Relaxed structures: Ba2BiTaO6

Biaxial strain was applied to Ba2BiTaO6 in the (10-10) plane. Positive strain is tensile. The atoms and the rest of the lattice relaxed, so that the only stress is the imposed one.

Ba2BiTaO6 (R-3), -3% biaxial strain in the (10-10) plane, relaxed in PBEsol (VASP):
{"group": "P-1", "cell": {"a": 5.855, "b": 5.858, "c": 5.98, "alpha": 62.95, "beta": 62.85, "gamma": 60.55}, "sites": [["Ba", "2i", 0.2471, 0.2508, 0.2563], ["Bi", "1a", 0, 0, 0], ["O", "2i", 0.2072, 0.7627, 0.3298], ["O", "2i", 0.2931, 0.6602, 0.7972], ["O", "2i", 0.3054, 0.2328, 0.6997], ["Ta", "1h", 0.5, 0.5, 0.5]]}

Ba2BiTaO6 (R-3), -1.5% biaxial strain in the (10-10) plane, relaxed in PBEsol (VASP):
{"group": "P-1", "cell": {"a": 5.935, "b": 5.94, "c": 5.997, "alpha": 61.93, "beta": 61.81, "gamma": 60.66}, "sites": [["Ba", "2i", 0.2498, 0.2483, 0.256], ["Bi", "1a", 0, 0, 0], ["O", "2i", 0.214, 0.7578, 0.325], ["O", "2i", 0.2876, 0.6624, 0.7956], ["O", "2i", 0.3079, 0.2308, 0.7026], ["Ta", "1h", 0.5, 0.5, 0.5]]}

Ba2BiTaO6 (R-3), +1.5% biaxial strain in the (10-10) plane, relaxed in PBEsol (VASP):
{"group": "P-1", "cell": {"a": 5.997, "b": 6.014, "c": 6.032, "alpha": 60.89, "beta": 61.82, "gamma": 60.96}, "sites": [["Ba", "2i", 0.2484, 0.2505, 0.2555], ["Bi", "1a", 0, 0, 0], ["O", "2i", 0.2254, 0.3148, 0.6987], ["O", "2i", 0.2531, 0.7762, 0.6827], ["O", "2i", 0.3368, 0.7273, 0.2045], ["Ta", "1h", 0.5, 0.5, 0.5]]}

Ba2BiTaO6 (R-3), +3% biaxial strain in the (10-10) plane, relaxed in PBEsol (VASP):
{"group": "P-1", "cell": {"a": 5.977, "b": 5.983, "c": 6.036, "alpha": 61.91, "beta": 61.92, "gamma": 63.24}, "sites": [["Ba", "2i", 0.251, 0.2533, 0.2539], ["Bi", "1a", 0, 0, 0], ["O", "2i", 0.2238, 0.709, 0.3179], ["O", "2i", 0.2636, 0.6737, 0.7824], ["O", "2i", 0.3337, 0.2059, 0.7149], ["Ta", "1h", 0.5, 0.5, 0.5]]}

Ba2BiTaO6 (R-3), +3% biaxial strain in the (10-10) plane, other dimensions held, relaxed in PBEsol (VASP):
{"group": "P-1", "cell": {"a": 6.134, "b": 6.134, "c": 6.136, "alpha": 60.5, "beta": 60.5, "gamma": 61.48}, "sites": [["Ba", "2i", 0.2562, 0.2486, 0.2506], ["Bi", "1a", 0, 0, 0], ["O", "2i", 0.2097, 0.3331, 0.7238], ["O", "2i", 0.3004, 0.765, 0.6918], ["O", "2i", 0.3147, 0.7493, 0.2291], ["Ta", "1h", 0.5, 0.5, 0.5]]}
